Relaxed structures: Sr2RuGa

Biaxial strain was applied to Sr2RuGa in the (0001) plane. Positive strain is tensile. The atoms and the rest of the lattice relaxed, so that the only stress is the imposed one.

Sr2RuGa (R3m), relaxed in r2SCAN+rVV10 (our DFT code):
{"group": "R3m", "cell": {"a": 4.256, "c": 24.832}, "sites": [["Ga", "3a", 0, 0, 0.7518], ["Ru", "3a", 0, 0, 0.4183], ["Sr", "3a", 0, 0, 0.1702], ["Sr", "3a", 0, 0, 0]]}

Sr2RuGa (R3m), relaxed in MS-PBEl (VASP):
{"group": "R3m", "cell": {"a": 4.291, "c": 25.154}, "sites": [["Ga", "3a", 0, 0, 0.2484], ["Ru", "3a", 0, 0, 0.5817], ["Sr", "3a", 0, 0, 0.8303], ["Sr", "3a", 0, 0, 0.9995]]}

Sr2RuGa (R3m), relaxed in rev-vdW-DF2 (CP2K):
{"group": "R3m", "cell": {"a": 4.306, "c": 24.37}, "sites": [["Ga", "3a", 0, 0, 0.2481], ["Ru", "3a", 0, 0, 0.5818], ["Sr", "3a", 0, 0, 0.001], ["Sr", "3a", 0, 0, 0.8289]]}

Sr2RuGa (R3m), -1.5% biaxial strain in the (0001) plane, relaxed in r2SCAN (our DFT code):
{"group": "R3m", "cell": {"a": 4.208, "c": 25.251}, "sites": [["Ga", "3a", 0, 0, 0.2482], ["Ru", "3a", 0, 0, 0.5817], ["Sr", "3a", 0, 0, 0.0001], ["Sr", "3a", 0, 0, 0.8298]]}

Sr2RuGa (R3m), -1.5% biaxial strain in the (0001) plane, relaxed in PBEsol (our DFT code):
{"group": "R3m", "cell": {"a": 4.191, "c": 24.558}, "sites": [["Ga", "3a", 0, 0, 0.7518], ["Ru", "3a", 0, 0, 0.4183], ["Sr", "3a", 0, 0, 0.1705], ["Sr", "3a", 0, 0, 0.9997]]}

Sr2RuGa (R3m), -1.5% biaxial strain in the (0001) plane, relaxed in r2SCAN+rVV10 (our DFT code):
{"group": "R3m", "cell": {"a": 4.192, "c": 25.007}, "sites": [["Ga", "3a", 0, 0, 0.2482], ["Ru", "3a", 0, 0, 0.5817], ["Sr", "3a", 0, 0, 0.0007], ["Sr", "3a", 0, 0, 0.8291]]}

Sr2RuGa (R3m), -1.5% biaxial strain in the (0001) plane, relaxed in MS-PBEl (VASP):
{"group": "R3m", "cell": {"a": 4.226, "c": 25.314}, "sites": [["Ga", "3a", 0, 0, 0.2483], ["Ru", "3a", 0, 0, 0.5817], ["Sr", "3a", 0, 0, 0.0002], ["Sr", "3a", 0, 0, 0.8296]]}

Sr2RuGa (R3m), -1.5% biaxial strain in the (0001) plane, relaxed in HSE06 (our DFT code):
{"group": "R3m", "cell": {"a": 4.213, "c": 25.273}, "sites": [["Ga", "3a", 0, 0, 0.7518], ["Ru", "3a", 0, 0, 0.4183], ["Sr", "3a", 0, 0, 0.0005], ["Sr", "3a", 0, 0, 0.1696]]}

Sr2RuGa (R3m), -0.75% biaxial strain in the (0001) plane, relaxed in r2SCAN (our DFT code):
{"group": "R3m", "cell": {"a": 4.24, "c": 25.169}, "sites": [["Ga", "3a", 0, 0, 0.7518], ["Ru", "3a", 0, 0, 0.4183], ["Sr", "3a", 0, 0, 0.0003], ["Sr", "3a", 0, 0, 0.1698]]}

Sr2RuGa (R3m), -0.75% biaxial strain in the (0001) plane, relaxed in PBEsol (our DFT code):
{"group": "R3m", "cell": {"a": 4.223, "c": 24.437}, "sites": [["Ga", "3a", 0, 0, 0.7518], ["Ru", "3a", 0, 0, 0.4183], ["Sr", "3a", 0, 0, 0], ["Sr", "3a", 0, 0, 0.1701]]}

Sr2RuGa (R3m), -0.75% biaxial strain in the (0001) plane, relaxed in r2SCAN+rVV10 (our DFT code):
{"group": "R3m", "cell": {"a": 4.224, "c": 24.944}, "sites": [["Ga", "3a", 0, 0, 0.2482], ["Ru", "3a", 0, 0, 0.5817], ["Sr", "3a", 0, 0, 0.0003], ["Sr", "3a", 0, 0, 0.8295]]}

Sr2RuGa (R3m), -0.75% biaxial strain in the (0001) plane, relaxed in MS-PBEl (VASP):
{"group": "R3m", "cell": {"a": 4.259, "c": 25.263}, "sites": [["Ga", "3a", 0, 0, 0.2483], ["Ru", "3a", 0, 0, 0.5817], ["Sr", "3a", 0, 0, 0.8301], ["Sr", "3a", 0, 0, 0.9997]]}

Sr2RuGa (R3m), -0.75% biaxial strain in the (0001) plane, relaxed in HSE06 (our DFT code):
{"group": "R3m", "cell": {"a": 4.245, "c": 25.146}, "sites": [["Ga", "3a", 0, 0, 0.2483], ["Ru", "3a", 0, 0, 0.5817], ["Sr", "3a", 0, 0, 0.8305], ["Sr", "3a", 0, 0, 0.9993]]}

Sr2RuGa (R3m), +0.75% biaxial strain in the (0001) plane, relaxed in r2SCAN (our DFT code):
{"group": "R3m", "cell": {"a": 4.304, "c": 24.91}, "sites": [["Ga", "3a", 0, 0, 0.7518], ["Ru", "3a", 0, 0, 0.4183], ["Sr", "3a", 0, 0, 0.0008], ["Sr", "3a", 0, 0, 0.1693]]}

Sr2RuGa (R3m), +0.75% biaxial strain in the (0001) plane, relaxed in PBEsol (our DFT code):
{"group": "R3m", "cell": {"a": 4.287, "c": 24.161}, "sites": [["Ga", "3a", 0, 0, 0.7518], ["Ru", "3a", 0, 0, 0.4182], ["Sr", "3a", 0, 0, 0.0006], ["Sr", "3a", 0, 0, 0.1696]]}

Sr2RuGa (R3m), +0.75% biaxial strain in the (0001) plane, relaxed in r2SCAN+rVV10 (our DFT code):
{"group": "R3m", "cell": {"a": 4.288, "c": 24.716}, "sites": [["Ga", "3a", 0, 0, 0.2482], ["Ru", "3a", 0, 0, 0.5817], ["Sr", "3a", 0, 0, 0.8301], ["Sr", "3a", 0, 0, 0.9997]]}

Sr2RuGa (R3m), +0.75% biaxial strain in the (0001) plane, relaxed in MS-PBEl (VASP):
{"group": "R3m", "cell": {"a": 4.323, "c": 25.058}, "sites": [["Ga", "3a", 0, 0, 0.7516], ["Ru", "3a", 0, 0, 0.4183], ["Sr", "3a", 0, 0, 0.0009], ["Sr", "3a", 0, 0, 0.1693]]}

Sr2RuGa (R3m), +0.75% biaxial strain in the (0001) plane, relaxed in HSE06 (our DFT code):
{"group": "R3m", "cell": {"a": 4.309, "c": 24.9}, "sites": [["Ga", "3a", 0, 0, 0.7517], ["Ru", "3a", 0, 0, 0.4183], ["Sr", "3a", 0, 0, 0.0011], ["Sr", "3a", 0, 0, 0.1691]]}

Sr2RuGa (R3m), +1.5% biaxial strain in the (0001) plane, relaxed in r2SCAN (our DFT code) (doubtful):
{"group": "R3m", "cell": {"a": 4.336, "c": 24.822}, "sites": [["Ga", "3a", 0, 0, 0.7518], ["Ru", "3a", 0, 0, 0.4183], ["Sr", "3a", 0, 0, 0.0012], ["Sr", "3a", 0, 0, 0.1689]]}

Sr2RuGa (R3m), +1.5% biaxial strain in the (0001) plane, relaxed in PBEsol (our DFT code):
{"group": "R3m", "cell": {"a": 4.319, "c": 24.072}, "sites": [["Ga", "3a", 0, 0, 0.7518], ["Ru", "3a", 0, 0, 0.4183], ["Sr", "3a", 0, 0, 0.001], ["Sr", "3a", 0, 0, 0.1691]]}

Sr2RuGa (R3m), +1.5% biaxial strain in the (0001) plane, relaxed in r2SCAN+rVV10 (our DFT code):
{"group": "R3m", "cell": {"a": 4.32, "c": 24.591}, "sites": [["Ga", "3a", 0, 0, 0.7518], ["Ru", "3a", 0, 0, 0.4183], ["Sr", "3a", 0, 0, 0.0005], ["Sr", "3a", 0, 0, 0.1696]]}

Sr2RuGa (R3m), +1.5% biaxial strain in the (0001) plane, relaxed in MS-PBEl (VASP):
{"group": "R3m", "cell": {"a": 4.355, "c": 24.973}, "sites": [["Ga", "3a", 0, 0, 0.2484], ["Ru", "3a", 0, 0, 0.5817], ["Sr", "3a", 0, 0, 0.831], ["Sr", "3a", 0, 0, 0.9987]]}

Sr2RuGa (R3m), +1.5% biaxial strain in the (0001) plane, relaxed in HSE06 (our DFT code):
{"group": "R3m", "cell": {"a": 4.341, "c": 24.793}, "sites": [["Ga", "3a", 0, 0, 0.7518], ["Ru", "3a", 0, 0, 0.4183], ["Sr", "3a", 0, 0, 0.0013], ["Sr", "3a", 0, 0, 0.1688]]}

Sr2RuGa (R3m), +1.5% biaxial strain in the (0001) plane, relaxed in rev-vdW-DF2 (CP2K):
{"group": "R3m", "cell": {"a": 4.374, "c": 23.904}, "sites": [["Ga", "3a", 0, 0, 0.7519], ["Ru", "3a", 0, 0, 0.4182], ["Sr", "3a", 0, 0, 0.1711], ["Sr", "3a", 0, 0, 0.999]]}

Sr2RuGa (R3m), +1.5% biaxial strain in the (0001) plane, other dimensions held, relaxed in r2SCAN (our DFT code):
{"group": "R3m", "cell": {"a": 4.336, "c": 25.073}, "sites": [["Ga", "3a", 0, 0, 0.7518], ["Ru", "3a", 0, 0, 0.4183], ["Sr", "3a", 0, 0, 0.0018], ["Sr", "3a", 0, 0, 0.1683]]}

Sr2RuGa (R3m), +1.5% biaxial strain in the (0001) plane, other dimensions held, relaxed in PBEsol (our DFT code):
{"group": "R3m", "cell": {"a": 4.319, "c": 24.277}, "sites": [["Ga", "3a", 0, 0, 0.7518], ["Ru", "3a", 0, 0, 0.4183], ["Sr", "3a", 0, 0, 0.0015], ["Sr", "3a", 0, 0, 0.1687]]}

Sr2RuGa (R3m), +1.5% biaxial strain in the (0001) plane, other dimensions held, relaxed in r2SCAN+rVV10 (our DFT code):
{"group": "R3m", "cell": {"a": 4.32, "c": 24.791}, "sites": [["Ga", "3a", 0, 0, 0.7518], ["Ru", "3a", 0, 0, 0.4183], ["Sr", "3a", 0, 0, 0.001], ["Sr", "3a", 0, 0, 0.1692]]}

Sr2RuGa (R3m), +1.5% biaxial strain in the (0001) plane, other dimensions held, relaxed in MS-PBEl (VASP):
{"group": "R3m", "cell": {"a": 4.355, "c": 25.181}, "sites": [["Ga", "3a", 0, 0, 0.2483], ["Ru", "3a", 0, 0, 0.5817], ["Sr", "3a", 0, 0, 0.8316], ["Sr", "3a", 0, 0, 0.9982]]}

Sr2RuGa (R3m), +1.5% biaxial strain in the (0001) plane, other dimensions held, relaxed in HSE06 (our DFT code):
{"group": "R3m", "cell": {"a": 4.341, "c": 25.05}, "sites": [["Ga", "3a", 0, 0, 0.7518], ["Ru", "3a", 0, 0, 0.4183], ["Sr", "3a", 0, 0, 0.002], ["Sr", "3a", 0, 0, 0.1682]]}
